BaPbNb2O6 (Fm-3m)

This crystal was derived from BaSrTi2O6 (I-42m; itself made from SrTiO3 by substitution) by replacing Ti by Nb, then replacing Sr by Pb.

Method
The geometry is from PBEsol (Quantum ESPRESSO, 40 Ry cutoff) under symmetry constraints. Values from the machine-learned potential MACE-MPA-0 and PBE (VASP) follow a separate relaxation.

Computing times, on virtual CPUs of a shared server
Method | k-points | One run
PBEsol (Quantum ESPRESSO) | 7×7×7 | 2.9 min on 1 CPU
PBE (VASP) | 7×7×7 | not given
r2SCAN (VASP) | 7×7×7 | not given
MACE-MPA-0 | n/a | under 1 s on 1 CPU
One run is the wall time to compute the 10-atom cell from scratch, at fixed geometry with those k-points, plus any analysis of its bands, orbitals and charges, which differs between methods.

The density of states is a broadened average over interpolated bands, and can be 20% or more from the value at the Fermi level itself.

Structure
The crystal is cubic (Fm-3m). Its primitive cell in fractional coordinates:
a, b, c = 5.741, 5.741, 5.741 Å; α, β, γ = 120°, 120°, 90°
O 0.5 0.5 0.5
O 0 0.5 0
O 0.5 0 0
O 0 0 0.5
O 0.5 0 0.5
O 0 0.5 0.5
Nb 0.75 0.25 0.5
Nb 0.25 0.75 0.5
Pb 0 0 0
Ba 0.5 0.5 0

Properties
Property | PBEsol | MACE-MPA-0 | PBE
Formation energy (eV/atom) | −2.523 | −2.484 | −2.451
Volume per atom (Å³) | 13.38 | 14.19 | 13.79
Bulk modulus (GPa) | 192 | 167 | 174
Density of states at E_F (states/eV per atom) | 0.32 | n/a | 0.33
Shear modulus (GPa) | 66 | 56 | 61
Debye temperature from elasticity (K) | 411 | 384 | 398
Highest phonon at Γ (cm⁻¹) | 718 | 588 | n/a

It has no band gap in PBEsol, and the states at the Fermi level are mainly Nb d.

Stability
At 0 K, PBEsol finds no imaginary vibration at the zone centre.